Relaxed structures from a DFT study of interstitial Cr in CdSe (P63mc)

They can include metastable forms and reference structures, such as a clean host or a free molecule. Learned potentials proposed many of the starting structures, and made any amorphous part.

A periodic cell (Cd24CrSe24, charge +4, atomic moments summing to 2 μB), relaxed in r2SCAN+rVV10:
49
Lattice="8.6326 0 -7.0431 -4.3163 7.476 -7.0431 4.3163 7.476 7.0431" pbc="T T T"
Cr 4.306 7.506 -9.717
Se 4.287 5.275 -8.135
Se 2.389 8.627 -8.146
Se 6.253 8.575 -8.133
Cd 6.573 6.149 -6.993
Cd 2.014 6.2 -7.01
Cd 4.323 10.106 -6.998
Cd 8.681 2.403 -6.939
Cd -2.292 6.239 -6.948
Se 4.031 2.737 -4.585
Se 8.64 9.647 -4.574
Se 0.357 10.158 -4.582
Se 6.528 6.08 -4.388
Se 2.019 6.333 -4.403
Se 4.494 10.09 -4.396
Se 8.688 2.248 -4.213
Se -2.391 6.386 -4.22
Se 6.672 13.884 -4.221
Cd 6.091 1.561 -3.721
Cd 8.598 12.017 -3.704
Cd -1.663 8.968 -3.647
Cd 2.016 1.351 -3.508
Cd 4.209 5.169 -3.538
Cd 6.465 8.559 -3.536
Cd 2.381 8.799 -3.541
Cd 8.698 4.865 -3.416
Cd -0.109 5.066 -3.436
Cd 4.393 12.562 -3.407
Se 2.2 1.22 -0.86
Se 4.378 5.007 -0.925
Se 2.127 8.617 -0.934
Se 6.385 8.795 -0.923
Se 0.045 4.885 -0.813
Se 8.648 5.09 -0.802
Se 10.756 8.811 -0.827
Se -0.1 12.445 -0.849
Se 4.172 12.458 -0.785
Cd 4.39 2.499 -0.177
Cd -0.024 9.905 -0.172
Cd 8.543 10.074 -0.183
Cd 2.203 6.155 0.037
Cd 6.463 6.329 0.029
Cd 4.203 9.946 0.036
Cd 10.792 6.339 0.106
Se 2.185 6.108 2.669
Se 6.599 6.359 2.666
Se 4.179 10.067 2.669
Cd 4.463 5.112 3.552
Cd 2.21 8.577 3.579

A periodic cell (Cd24CrSe24, charge +2, atomic moments summing to 3.4 μB), relaxed in r2SCAN+rVV10:
49
Lattice="8.6326 0 -7.0431 -4.3163 7.476 -7.0431 4.3163 7.476 7.0431" pbc="T T T"
Cr 4.316 7.507 -13.125
Se 4.373 4.857 -7.878
Se 2.085 8.668 -7.903
Se 6.475 8.776 -7.891
Cd 6.253 13.406 -7.177
Cd 2.265 6.195 -7.034
Cd 6.375 6.305 -6.995
Cd -0.082 9.893 -7.003
Cd 4.253 9.876 -7.02
Cd 8.673 9.925 -6.954
Cd 4.402 2.374 -6.916
Se -2.368 6.389 -4.584
Se 6.688 13.819 -4.533
Se 8.635 2.501 -4.447
Se 6.41 6.24 -4.375
Se 2.137 6.308 -4.412
Se 0.054 9.98 -4.378
Se 4.398 10.002 -4.397
Se 4.251 2.502 -4.292
Se 8.713 9.891 -4.311
Cd -0.032 5.075 -3.653
Cd 4.387 12.514 -3.661
Cd 8.585 5.022 -3.562
Cd 6.439 1.335 -3.467
Cd 4.252 5.019 -3.476
Cd 6.509 8.715 -3.467
Cd -2.097 8.829 -3.459
Cd 2.232 8.787 -3.49
Cd 0.03 12.454 -3.503
Cd 2.075 1.286 -3.426
Cd 10.868 8.658 -3.388
Cd 8.667 12.351 -3.448
Se -0.059 5.263 -1.008
Se 4.528 12.358 -1.011
Se 8.404 4.867 -0.925
Se 2.204 8.763 -0.855
Se 4.222 4.91 -0.837
Se 6.563 8.671 -0.829
Se 0.007 12.433 -0.835
Se 1.96 1.159 -0.727
Se 10.993 8.583 -0.669
Cd 2.388 13.474 -0.2
Cd -0.004 2.91 -0.053
Cd 2.168 6.294 0.04
Cd 4.401 9.901 0.023
Cd 6.332 6.21 0.062
Se 2.166 6.207 2.693
Se 6.497 6.284 2.704
Se 4.268 10.032 2.676

A periodic cell (Cd24CrSe24, atomic moments summing to 3.4 μB), relaxed in r2SCAN+rVV10:
49
Lattice="8.6326 0 -7.0431 -4.3163 7.476 -7.0431 4.3163 7.476 7.0431" pbc="T T T"
Cd 6.414 8.726 -10.523
Cd 4.156 4.984 -10.381
Se 2.006 8.713 -7.909
Se 6.457 8.817 -7.884
Se 4.438 5.011 -7.775
Cd -1.043 5.975 -7.305
Cd 4.21 9.885 -7.063
Cd 8.47 2.619 -7.034
Cd 2.285 6.274 -6.966
Cd 6.546 6.353 -6.986
Cd 8.542 10.157 -6.965
Cr -3.137 7.158 -6.41
Se 6.455 13.757 -4.463
Se 4.224 2.519 -4.368
Se 8.552 2.497 -4.378
Se 6.417 6.25 -4.352
Se 2.07 6.263 -4.351
Se 4.212 9.898 -4.428
Se -0.09 10.025 -4.348
Se 8.508 10.012 -4.327
Se -2.329 6.208 -4.232
Cd 4.297 12.441 -3.73
Cd 6.378 1.26 -3.516
Cd -0.086 5.006 -3.511
Cd 4.247 5.01 -3.503
Cd 8.564 4.993 -3.49
Cd 6.377 8.731 -3.453
Cd 2.045 8.757 -3.459
Cd 10.672 8.756 -3.498
Cd -0.088 12.494 -3.386
Se 5.108 11.963 -1.244
Se 2.007 1.439 -0.925
Se 4.277 5.013 -0.856
Se -0.008 5.078 -0.875
Se 10.685 8.749 -0.858
Se 8.624 4.913 -0.849
Se 6.461 8.573 -0.819
Se 2.012 8.767 -0.819
Se 0.148 12.637 -0.766
Cd 10.783 6.217 -0.075
Cd 4.264 9.794 0.016
Cd 8.52 9.975 0.03
Cd 4.191 2.539 0.056
Cd 6.481 6.117 0.068
Cd 2.148 6.268 0.052
Se 4.194 10.002 2.637
Se 6.402 6.227 2.712
Se 2.095 6.253 2.696
Cd 6.364 8.754 3.481

A periodic cell (Cd24CrSe24, charge +1, atomic moments summing to 4.1 μB), relaxed in r2SCAN+rVV10:
49
Lattice="8.6326 0 -7.0431 -4.3163 7.476 -7.0431 4.3163 7.476 7.0431" pbc="T T T"
Cr 4.318 7.511 -13.034
Se 4.338 4.947 -7.896
Se 2.112 8.704 -7.895
Se 6.476 8.76 -7.901
Cd 2.214 6.23 -7.01
Cd 6.425 6.279 -7.013
Cd -0.046 9.948 -7.006
Cd 4.284 9.907 -7.012
Cd 8.634 9.998 -7.005
Se 8.64 2.408 -4.465
Se 6.557 13.746 -4.456
Se 4.293 2.504 -4.366
Se 6.466 6.213 -4.384
Se -2.21 6.27 -4.447
Se 2.169 6.262 -4.382
Se 8.646 9.935 -4.366
Se 0.041 9.999 -4.365
Se 4.356 9.967 -4.385
Cd 8.631 4.949 -3.586
Cd -0.001 5.014 -3.587
Cd 4.364 12.472 -3.583
Cd 2.151 1.26 -3.466
Cd 6.427 1.279 -3.473
Cd 4.306 4.992 -3.488
Cd 2.195 8.745 -3.49
Cd 6.488 8.696 -3.486
Cd 10.798 8.701 -3.473
Cd -2.086 8.757 -3.48
Cd 8.647 12.397 -3.475
Cd 0.035 12.478 -3.467
Se 8.486 4.889 -0.936
Se -0.015 5.159 -0.935
Se 4.457 12.381 -0.932
Se 2.084 1.211 -0.804
Se 4.27 4.957 -0.85
Se 6.493 8.692 -0.848
Se 10.832 8.681 -0.81
Se 2.152 8.758 -0.849
Se -0.001 12.525 -0.802
Cd -0.021 2.738 -0.114
Cd 10.582 6.102 -0.095
Cd 2.359 13.585 -0.087
Cd 6.404 6.217 0.038
Cd 2.181 6.278 0.044
Cd 4.335 9.916 0.043
Cd 8.643 9.931 0.036
Se 2.173 6.21 2.686
Se 6.501 6.25 2.681
Se 4.306 9.974 2.687

A periodic cell (Cd24CrSe24, charge +3, atomic moments summing to 2.7 μB), relaxed in r2SCAN+rVV10:
49
Lattice="8.6326 0 -7.0431 -4.3163 7.476 -7.0431 4.3163 7.476 7.0431" pbc="T T T"
Cr 4.329 7.513 -9.659
Se 6.233 8.565 -8.161
Se 4.276 5.27 -8.114
Se 2.387 8.618 -8.128
Cd -2.271 6.241 -6.964
Cd 2.004 6.197 -6.981
Cd 6.575 6.167 -6.982
Cd 4.346 10.103 -6.994
Se 4.053 2.707 -4.574
Se 8.61 9.667 -4.553
Se 0.314 10.137 -4.58
Se 6.51 6.119 -4.383
Se 2.011 6.298 -4.38
Se 4.43 10.087 -4.394
Se 8.665 2.266 -4.226
Se -2.386 6.347 -4.228
Se 6.655 13.865 -4.222
Cd 6.101 1.527 -3.688
Cd -1.719 8.932 -3.696
Cd 8.572 12.033 -3.663
Cd 2.026 1.324 -3.511
Cd 4.221 5.139 -3.542
Cd 6.41 8.598 -3.526
Cd 2.327 8.768 -3.541
Cd 8.671 4.89 -3.429
Cd -0.119 5.022 -3.424
Cd 4.373 12.568 -3.427
Se 2.232 1.225 -0.86
Se 4.385 5.038 -0.924
Se 2.143 8.637 -0.923
Se 6.428 8.809 -0.915
Se -0.083 12.475 -0.873
Se 0.036 4.894 -0.801
Se 8.663 5.08 -0.807
Se 10.796 8.793 -0.848
Se 4.19 12.46 -0.803
Cd 4.391 2.543 -0.175
Cd 8.599 10.043 -0.168
Cd 0.1 10.001 -0.113
Cd 2.19 6.165 0.025
Cd 6.489 6.331 0.013
Cd 4.241 9.951 0.022
Cd 0.066 2.405 0.08
Cd 10.793 6.328 0.104
Se 6.58 6.339 2.648
Se 2.162 6.121 2.659
Se 4.2 10.044 2.658
Cd 4.429 5.108 3.511
Cd 2.2 8.596 3.545

A periodic cell (Cd24CrSe24, charge +2, atomic moments summing to 3.4 μB), relaxed in r2SCAN+rVV10:
49
Lattice="8.6326 0 -7.0431 -4.3163 7.476 -7.0431 4.3163 7.476 7.0431" pbc="T T T"
Cr 4.222 7.536 -9.55
Se 4.263 5.253 -8.084
Se 6.224 8.594 -8.041
Se 2.126 8.749 -7.951
Cd 8.525 9.944 -7.16
Cd 2.014 6.25 -6.963
Cd 4.235 10.077 -6.972
Cd 8.614 2.424 -6.895
Cd 6.533 6.151 -6.949
Se 4.056 2.706 -4.515
Se 8.58 9.775 -4.511
Se -2.129 6.217 -4.382
Se 2.109 6.3 -4.356
Se 0.152 10.12 -4.426
Se 4.376 10.05 -4.366
Se 6.541 6.147 -4.336
Se 8.621 2.307 -4.179
Se 6.656 13.891 -4.206
Cd 8.736 12.192 -3.709
Cd 6.091 1.529 -3.561
Cd -1.848 8.755 -3.647
Cd 2.05 1.284 -3.47
Cd 4.286 5.129 -3.463
Cd 6.419 8.643 -3.496
Cd 10.772 8.653 -3.482
Cd 2.238 8.785 -3.504
Cd 4.424 12.543 -3.468
Cd 8.69 4.902 -3.377
Cd 0.019 4.958 -3.439
Se 2.054 8.684 -0.878
Se 6.388 8.782 -0.875
Se 2.129 1.241 -0.82
Se 0.008 4.897 -0.793
Se 4.326 5.049 -0.841
Se 10.725 8.822 -0.827
Se 4.269 12.428 -0.848
Se -0.089 12.475 -0.811
Se 8.656 5.078 -0.748
Cd 8.528 10.07 -0.118
Cd 4.26 2.559 -0.017
Cd 4.191 9.941 0.036
Cd 2.126 13.681 -0.004
Cd 2.132 6.211 0.051
Cd 6.461 6.308 0.061
Cd 10.798 6.358 0.124
Se 2.144 6.171 2.692
Se 6.564 6.288 2.701
Se 4.225 9.977 2.671
Cd 4.377 5.114 3.588

A periodic cell (Cd24CrSe24, charge +2, atomic moments summing to 3.4 μB), relaxed in r2SCAN+rVV10:
49
Lattice="8.6326 0 -7.0431 -4.3163 7.476 -7.0431 4.3163 7.476 7.0431" pbc="T T T"
Cd 4.203 4.988 -10.468
Cr 0.097 7.417 -9.458
Se 2.09 8.65 -8.007
Se 6.484 8.63 -7.908
Se 4.347 4.909 -7.846
Cd 4.341 9.9 -7.116
Cd 2.226 6.159 -6.992
Cd 6.517 6.152 -7.001
Cd 8.594 9.928 -6.995
Cd 0.045 10.05 -6.959
Cd 6.362 13.687 -6.882
Se 8.899 2.57 -4.499
Se 4.327 9.709 -4.479
Se 6.48 6.136 -4.365
Se -2.267 6.204 -4.36
Se 2.139 6.16 -4.383
Se 0.057 10.009 -4.352
Se 8.582 10.001 -4.354
Se 4.346 2.378 -4.314
Se 6.263 13.798 -4.154
Cd 6.77 1.472 -3.636
Cd 4.175 12.106 -3.647
Cd 4.304 4.929 -3.5
Cd -0.066 5.02 -3.521
Cd 8.686 5.028 -3.469
Cd 2.123 8.633 -3.492
Cd 6.536 8.614 -3.477
Cd -2.026 8.663 -3.485
Cd 10.722 8.73 -3.485
Cd -0.038 12.488 -3.414
Se 2.424 1.067 -1.027
Se 4.294 12.543 -0.966
Se 0.051 4.953 -0.894
Se 4.295 4.999 -0.864
Se 2.129 8.737 -0.867
Se 8.585 4.942 -0.817
Se 6.496 8.707 -0.834
Se 10.858 8.654 -0.83
Se -0.132 12.438 -0.772
Cd 0.055 2.476 -0.086
Cd 4.311 9.948 -0.079
Cd 6.434 6.216 0.047
Cd 2.156 6.252 0.032
Cd 8.684 9.89 0.048
Cd 2.051 13.586 0.073
Se 4.173 10.04 2.566
Se 6.479 6.228 2.718
Se 2.18 6.266 2.666
Cd 6.271 8.819 3.364

A periodic cell (Cd24CrSe24, charge +1, atomic moments summing to 4 μB), relaxed in r2SCAN+rVV10:
49
Lattice="8.6326 0 -7.0431 -4.3163 7.476 -7.0431 4.3163 7.476 7.0431" pbc="T T T"
Cd 4.324 4.999 -10.533
Cd 2.163 8.717 -10.526
Cd 6.454 8.729 -10.519
Se 4.303 4.986 -7.889
Se 2.149 8.726 -7.883
Se 6.458 8.723 -7.877
Cd 2.127 6.224 -7.056
Cd 6.482 6.216 -7.061
Cd 4.325 2.492 -7.032
Cd 8.625 2.477 -7.031
Cd -2.18 6.241 -7.024
Cd -0.02 9.962 -7.032
Cd 4.303 9.991 -7.034
Cd 8.61 9.983 -7.02
Cd 6.475 13.714 -7.026
Cr 4.316 7.487 -4.89
Se 4.316 2.448 -4.391
Se 8.62 2.48 -4.388
Se 2.133 6.23 -4.372
Se 6.506 6.218 -4.377
Se -2.164 6.253 -4.382
Se -0.053 9.997 -4.391
Se 4.313 9.991 -4.35
Se 8.67 9.994 -4.382
Se 6.488 13.709 -4.382
Cd 2.149 1.236 -3.5
Cd -0.097 4.932 -3.474
Cd 4.319 4.877 -3.455
Cd 8.735 4.928 -3.469
Cd 4.313 12.578 -3.47
Cd 2.039 8.79 -3.44
Cd 6.58 8.774 -3.443
Se 2.149 1.244 -0.865
Se 0.003 4.975 -0.854
Se 10.787 8.721 -0.864
Se -0.01 12.464 -0.855
Se 4.294 12.459 -0.851
Se 4.311 4.983 -0.848
Se 8.628 4.994 -0.848
Se 2.135 8.727 -0.827
Se 6.475 8.724 -0.836
Cd 2.152 6.229 0.009
Cd 6.464 6.228 0.01
Cd 4.308 9.965 -0.002
Se 6.453 6.227 2.649
Se 2.161 6.25 2.648
Se 4.33 9.964 2.639
Cd 2.181 8.729 3.545
Cd 4.303 5.002 3.555

A periodic cell (Cd24CrSe24, charge +1, atomic moments summing to 4 μB), relaxed in r2SCAN+rVV10:
49
Lattice="8.6326 0 -7.0431 -4.3163 7.476 -7.0431 4.3163 7.476 7.0431" pbc="T T T"
Cd 2.214 8.498 -10.672
Se 4.291 5.007 -7.905
Se 2.131 8.718 -7.949
Se 6.478 8.732 -7.938
Cd 2.091 6.173 -7.079
Cd 8.572 2.463 -7.044
Cd 6.452 6.256 -7.046
Cd 4.34 9.891 -6.983
Cd 8.627 9.968 -7.038
Cd 4.325 2.549 -6.934
Se 6.431 13.557 -4.481
Se 8.594 2.505 -4.387
Se -2.205 6.267 -4.391
Se 2.014 6.315 -4.44
Se 6.459 6.279 -4.388
Se -0.015 10.02 -4.397
Se 4.317 9.955 -4.367
Se 8.648 9.971 -4.4
Se 4.424 2.597 -4.263
Cd 8.674 5.044 -3.606
Cd 4.175 5.207 -3.593
Cd 2.211 1.336 -3.496
Cd -0.079 4.987 -3.504
Cd -2.164 8.759 -3.537
Cd 2.128 8.783 -3.501
Cd 6.506 8.766 -3.471
Cd 10.799 8.759 -3.49
Cd 4.249 12.441 -3.499
Cd 8.636 12.442 -3.508
Cr 6.253 3.599 -2.185
Se 2.112 1.248 -0.859
Se 8.461 4.903 -0.927
Se -0.046 4.961 -0.862
Se 4.311 5.01 -0.888
Se 2.151 8.724 -0.87
Se -0.061 12.448 -0.89
Se 4.229 12.463 -0.868
Se 10.717 8.699 -0.846
Se 6.487 8.801 -0.828
Cd 10.687 6.171 -0.097
Cd 4.24 2.477 0.029
Cd 2.081 6.241 -0.01
Cd 4.287 9.98 0.032
Cd 2.073 13.709 0.014
Cd 6.434 6.344 0.066
Se 2.184 6.275 2.63
Se 6.477 6.311 2.682
Se 4.331 9.984 2.671
Cd 4.331 5.028 3.521

A periodic cell (Cd48CrSe48, charge +2, atomic moments summing to 3.4 μB), relaxed in r2SCAN+rVV10:
97
Lattice="0 0 14.0861 12.9489 7.476 0 0 14.9521 0" pbc="T T T"
Cd 6.325 6.207 0.01
Cd 2.188 6.302 0.006
Cd 8.694 9.878 0.04
Cd 10.705 13.78 0.012
Cr 12.929 7.509 0.894
Se 1.932 13.86 2.446
Se 10.977 6.364 2.474
Se 4.331 2.523 2.625
Se 2.166 6.224 2.639
Se 6.489 6.288 2.638
Se 4.27 10.028 2.611
Se 12.937 9.98 2.6
Se 10.755 13.701 2.643
Se 6.438 13.768 2.614
Se 12.939 17.422 2.606
Se 8.66 17.501 2.612
Se 8.597 9.993 2.658
Cd 8.676 5.051 3.44
Cd 4.264 12.533 3.432
Cd 4.342 5.006 3.532
Cd 2.15 8.717 3.508
Cd 6.42 8.78 3.544
Cd 8.577 12.489 3.536
Cd 12.935 12.509 3.543
Cd 10.781 16.194 3.515
Cd 6.498 16.261 3.523
Cd 2.199 1.355 3.578
Cd 10.738 8.82 3.589
Cd 12.946 19.843 3.579
Se 8.664 5.027 6.084
Se 2.149 8.741 6.138
Se 4.264 12.505 6.075
Se 10.781 16.217 6.144
Se 2.134 1.259 6.187
Se 4.317 4.971 6.163
Se 10.796 8.726 6.198
Se 6.48 8.75 6.173
Se 8.608 12.442 6.167
Se 12.935 12.464 6.174
Se 6.45 16.227 6.154
Se 12.939 19.946 6.187
Cd 2.165 6.249 6.996
Cd 6.479 6.239 6.984
Cd 4.305 10.004 6.978
Cd 6.45 13.72 6.977
Cd 10.758 13.724 6.999
Cd 12.941 17.435 7.035
Cd 8.622 17.479 6.978
Cd 4.297 2.496 7.08
Cd 10.783 6.239 7.077
Cd 8.637 9.967 7.092
Cd 12.938 9.988 7.083
Cd 2.146 13.723 7.063
Se 2.169 6.249 9.638
Se 6.434 6.231 9.629
Se 4.325 9.955 9.623
Se 6.494 13.704 9.624
Se 10.739 13.726 9.641
Se 8.6 17.439 9.623
Se 4.253 2.461 9.732
Se 10.77 6.228 9.725
Se 8.681 9.925 9.746
Se 12.928 9.989 9.736
Se 2.146 13.709 9.711
Se 12.935 17.425 9.675
Cd 4.343 12.446 10.428
Cd 12.928 12.532 10.43
Cd 4.296 4.979 10.527
Cd 8.574 4.969 10.46
Cd 2.168 8.731 10.516
Cd 6.471 8.712 10.523
Cd 8.622 12.441 10.539
Cd 6.457 16.188 10.509
Cd 10.752 16.209 10.517
Cd 12.935 19.905 10.512
Cd 2.097 1.232 10.616
Cd 10.832 8.694 10.652
Se 8.403 4.875 13.112
Se 4.5 12.347 13.087
Se 12.922 12.724 13.091
Se 4.226 4.905 13.179
Se 6.548 8.663 13.175
Se 2.184 8.765 13.166
Se 8.685 12.36 13.19
Se 6.375 16.14 13.162
Se 10.737 16.241 13.168
Se 12.934 19.922 13.187
Se 1.945 1.141 13.34
Se 10.981 8.597 13.377
Cd 2.365 13.449 13.878
Cd 10.556 20.89 13.911
Cd 12.937 10.387 14.04
Cd 4.389 9.887 14.063
Cd 6.575 13.676 14.065
Cd 4.223 17.37 14.083
Cd 8.53 17.359 14.064
Cd 12.937 17.398 14.052

A periodic cell (Cd48CrSe48, charge +1, atomic moments summing to 4.1 μB), relaxed in r2SCAN+rVV10:
97
Lattice="0 0 14.0861 12.9489 7.476 0 0 14.9521 0" pbc="T T T"
Cr 12.946 7.502 1.117
Se 0.002 2.427 2.582
Se 4.34 2.506 2.61
Se 2.163 6.209 2.625
Se 6.495 6.242 2.625
Se 10.859 6.269 2.582
Se 0.001 9.945 2.612
Se 4.298 9.976 2.626
Se 8.613 9.98 2.611
Se 2.106 13.741 2.587
Se 6.459 13.721 2.627
Se 10.789 13.686 2.627
Se 8.654 17.453 2.626
Cd 0.001 4.965 3.491
Cd 4.338 4.992 3.506
Cd 8.655 4.996 3.487
Cd 2.155 8.701 3.506
Cd 6.458 8.735 3.506
Cd 4.301 12.469 3.494
Cd 8.612 12.467 3.507
Cd 6.491 16.213 3.508
Cd 10.796 16.178 3.508
Cd 2.225 1.286 3.557
Cd 10.729 8.764 3.56
Cd 0.007 12.389 3.556
Se 4.318 4.974 6.142
Se 8.646 4.992 6.127
Se 2.148 8.723 6.142
Se 6.478 8.728 6.142
Se 12.947 12.443 6.131
Se 4.302 12.467 6.134
Se 8.628 12.451 6.143
Se 6.466 16.206 6.144
Se 10.798 16.2 6.143
Se 2.154 1.245 6.177
Se 10.792 8.72 6.18
Se 0 12.463 6.178
Cd 4.319 2.495 7.047
Cd 2.159 6.227 6.996
Cd 6.476 6.231 6.996
Cd 0 9.962 7.044
Cd 4.312 9.967 6.999
Cd 8.625 9.97 7.044
Cd 6.472 13.709 6.999
Cd 10.788 13.703 6.996
Cd 8.635 17.445 6.996
Cd 0 2.495 7.056
Cd 2.162 13.705 7.055
Cd 10.787 21.178 7.055
Se 2.164 6.241 9.641
Se 6.458 6.23 9.641
Se 4.318 9.955 9.643
Se 6.485 13.708 9.643
Se 10.777 13.718 9.641
Se 8.623 17.431 9.641
Se 4.295 2.482 9.693
Se 10.79 6.23 9.701
Se 8.641 9.96 9.688
Se 12.944 9.964 9.704
Se 2.152 13.708 9.702
Se 12.945 17.459 9.689
Cd 4.306 4.985 10.525
Cd 8.608 4.971 10.474
Cd 2.159 8.726 10.526
Cd 6.471 8.714 10.526
Cd 4.333 12.448 10.475
Cd 8.634 12.461 10.527
Cd 12.944 12.485 10.469
Cd 6.468 16.192 10.526
Cd 10.781 16.202 10.526
Cd 2.148 1.242 10.589
Cd 10.786 8.719 10.581
Cd 12.946 19.937 10.581
Se 8.498 4.909 13.132
Se 4.441 12.384 13.133
Se 12.94 12.62 13.128
Se 4.274 4.961 13.173
Se 6.5 8.697 13.175
Se 2.154 8.76 13.175
Se 8.66 12.44 13.176
Se 6.43 16.178 13.175
Se 10.78 16.239 13.175
Se 12.943 20.005 13.25
Se 2.073 1.204 13.264
Se 10.844 8.684 13.25
Cd 12.928 10.208 13.97
Cd 2.348 13.582 13.985
Cd 10.592 21.064 13.979
Cd 4.275 2.472 14.054
Cd 6.403 6.226 14.076
Cd 2.187 6.285 14.076
Cd 4.343 9.91 14.077
Cd 8.65 9.95 14.056
Cd 6.534 13.707 14.078
Cd 10.746 13.765 14.08
Cd 8.591 17.387 14.078
Cd 12.943 17.472 14.056

A periodic cell (Cd48CrSe48, charge +3, atomic moments summing to 2.7 μB), relaxed in r2SCAN+rVV10:
97
Lattice="0 0 14.0861 12.9489 7.476 0 0 14.9521 0" pbc="T T T"
Cd 0.007 2.413 0.056
Cd 2.119 13.703 0.061
Cd 10.825 21.179 0.059
Se 0.002 9.637 2.507
Se 8.365 10.096 2.51
Se 4.586 17.577 2.506
Se 2.155 6.082 2.606
Se 6.581 6.27 2.604
Se 4.206 10.001 2.604
Se 10.788 13.548 2.604
Se 6.364 13.747 2.604
Se 8.751 17.477 2.606
Se 0.007 2.215 2.808
Se 1.943 13.799 2.811
Se 10.996 21.28 2.806
Cd 10.406 8.927 3.378
Cd 2.564 16.385 3.384
Cd 12.933 19.461 3.386
Cd 0.001 4.86 3.531
Cd 4.415 5.074 3.501
Cd 2.202 8.554 3.512
Cd 6.325 8.729 3.508
Cd 4.238 12.476 3.53
Cd 8.525 12.547 3.506
Cd 10.753 16.019 3.504
Cd 6.627 16.209 3.499
Cd 8.709 19.955 3.53
Cr 0.005 14.931 4.418
Se 11.018 8.561 5.971
Se 1.913 16.03 5.965
Se 12.941 20.174 5.977
Se 4.242 4.95 6.131
Se 6.513 8.649 6.137
Se 2.171 8.758 6.14
Se 8.692 12.418 6.135
Se 6.428 16.116 6.13
Se 10.773 16.227 6.133
Se 8.588 19.881 6.149
Se 4.35 12.409 6.15
Se 12.943 12.471 6.152
Cd 6.424 6.155 7.044
Cd 8.633 9.937 6.999
Cd 4.341 17.436 7.01
Cd 8.568 17.393 7.043
Cd 12.942 17.429 7.001
Cd 2.125 6.269 7.055
Cd 4.375 9.926 7.057
Cd 12.945 10.064 7.134
Cd 2.265 13.615 7.129
Cd 6.516 13.624 7.054
Cd 10.807 13.739 7.055
Cd 10.67 21.093 7.127
Se 8.679 9.913 9.623
Se 4.266 17.39 9.628
Se 12.945 17.474 9.624
Se 2.126 6.198 9.678
Se 6.489 6.179 9.67
Se 12.947 9.927 9.727
Se 4.325 9.962 9.681
Se 2.145 13.681 9.724
Se 6.449 13.658 9.678
Se 10.813 13.669 9.678
Se 8.623 17.438 9.669
Se 10.792 21.159 9.723
Cd 4.304 4.959 10.494
Cd 2.155 8.703 10.494
Cd 6.482 8.683 10.493
Cd 8.632 12.431 10.492
Cd 6.469 16.166 10.492
Cd 10.787 16.176 10.491
Cd 10.794 8.689 10.618
Cd 4.304 12.432 10.616
Cd 12.945 12.423 10.615
Cd 2.149 16.162 10.618
Cd 8.632 19.906 10.61
Cd 12.941 19.919 10.618
Se 4.332 4.994 13.138
Se 2.178 8.669 13.138
Se 6.449 8.695 13.137
Se 8.617 12.468 13.136
Se 10.778 16.141 13.135
Se 6.515 16.17 13.136
Se 0.002 4.893 13.269
Se 10.78 8.703 13.27
Se 4.264 12.461 13.27
Se 2.181 16.178 13.27
Se 8.683 19.934 13.263
Se 12.947 19.9 13.269
Cd 0.002 9.873 13.935
Cd 8.576 9.984 13.94
Cd 4.389 17.46 13.933
Cd 2.165 6.195 14.036
Cd 6.484 6.219 14.035
Cd 4.309 9.934 14.035
Cd 6.467 13.693 14.035
Cd 10.785 13.667 14.035
Cd 8.654 17.412 14.037

A periodic cell (Cd48CrSe48, charge +2, atomic moments summing to 3.4 μB), relaxed in r2SCAN+rVV10:
97
Lattice="0 0 14.0861 12.9489 7.476 0 0 14.9521 0" pbc="T T T"
Cd 8.699 9.945 0.018
Cd 10.839 13.654 0.013
Cd 4.378 2.601 0.072
Cd 2.074 13.615 0.065
Cd 6.566 13.662 0.069
Se 0.048 2.463 2.568
Se 2.168 6.222 2.623
Se 6.457 6.226 2.622
Se 4.321 9.995 2.595
Se 8.646 9.991 2.647
Se 10.771 13.672 2.643
Se 8.619 17.424 2.613
Se 12.945 17.446 2.616
Se 10.793 21.177 2.62
Se 2.152 13.692 2.675
Se 6.458 13.705 2.678
Se 4.328 17.44 2.68
Cd 0.005 4.968 3.462
Cd 4.314 4.992 3.545
Cd 8.625 4.982 3.462
Cd 2.159 8.722 3.459
Cd 6.481 8.723 3.465
Cd 10.807 8.723 3.463
Cd 2.168 16.187 3.547
Cd 10.796 16.178 3.467
Cd 12.926 19.92 3.53
Cd 4.31 12.45 3.565
Cd 8.612 12.464 3.577
Cd 6.486 16.192 3.564
Se 8.628 5 6.106
Se 2.141 8.7 6.104
Se 6.49 8.701 6.11
Se 10.764 8.73 6.108
Se 12.92 12.469 6.107
Se 10.813 16.172 6.111
Se 4.305 4.96 6.191
Se 4.301 12.448 6.216
Se 8.543 12.497 6.232
Se 2.157 16.192 6.194
Se 6.479 16.195 6.219
Se 12.933 19.928 6.172
Cd 4.314 9.91 6.927
Cd 12.917 9.981 6.935
Cd 8.683 17.462 6.923
Cd 2.132 6.221 6.992
Cd 6.476 6.224 7.005
Cd 10.771 6.245 6.992
Cd 0.002 9.949 7.002
Cd 8.62 9.973 7.002
Cd 2.127 13.694 7.038
Cd 10.766 13.694 7.005
Cd 4.314 17.433 7.069
Cd 6.396 13.736 7.16
Se 2.135 6.158 9.643
Se 10.819 6.287 9.642
Se 4.33 9.732 9.586
Se 12.792 10.061 9.591
Se 8.863 17.562 9.581
Se 6.468 6.165 9.656
Se 0.058 9.979 9.651
Se 8.567 10.031 9.656
Se 2.193 13.729 9.718
Se 10.689 13.714 9.66
Se 4.329 17.325 9.767
Se 6.253 13.83 9.909
Cd 1.921 1.352 10.387
Cd 4.185 12.117 10.43
Cd 4.299 4.942 10.536
Cd 2.128 8.625 10.55
Cd 10.696 8.756 10.54
Cd 12.871 12.529 10.54
Cd 6.767 16.451 10.462
Cd 12.934 19.942 10.526
Cd 8.681 5.064 10.562
Cd 6.534 8.633 10.568
Cd 8.526 12.504 10.597
Cd 10.899 16.174 10.565
Cr 4.402 14.934 11.656
Se 2.412 16.059 13.047
Se 4.324 12.581 13.099
Se 6.429 16.153 13.133
Se 0.059 4.96 13.175
Se 4.325 5.019 13.173
Se 8.607 4.973 13.194
Se 10.847 8.692 13.175
Se 2.167 8.757 13.182
Se 6.51 8.761 13.198
Se 8.67 12.432 13.217
Se 10.786 16.144 13.197
Se 12.916 19.906 13.165
Cd 0.045 2.474 14.021
Cd 4.334 9.981 14.046
Cd 2.183 6.269 14.079
Cd 6.47 6.266 14.078
Cd 8.661 17.439 14.067
Cd 12.924 17.424 14.073
Cd 10.773 21.153 14.078
